Relaxed structures: La2LuYO6

In La2LuYO6, every Y atom was replaced by Al or Sc. Each began in the structure of La2LuYO6, and the atoms and the lattice relaxed within its symmetry.

La2LuScO6 (Pm), held on the lattice of La2LuYO6, relaxed in PBEsol:
{"group": "Pm", "cell": {"a": 5.827, "b": 3.746, "c": 6.586, "beta": 90.62}, "sites": [["La", "1a", 0.2411, 0, 0.1391], ["La", "1b", 0.7533, 0.5, 0.3555], ["Lu", "1b", 0.2493, 0.5, 0.6787], ["O", "1a", 0.3684, 0, 0.8065], ["O", "1a", 0.6729, 0, 0.1345], ["O", "1a", 0.9597, 0, 0.5449], ["O", "1b", 0.0449, 0.5, 0.9711], ["O", "1b", 0.3401, 0.5, 0.3538], ["O", "1b", 0.6426, 0.5, 0.6986], ["Sc", "1a", 0.7277, 0, 0.8174]]}
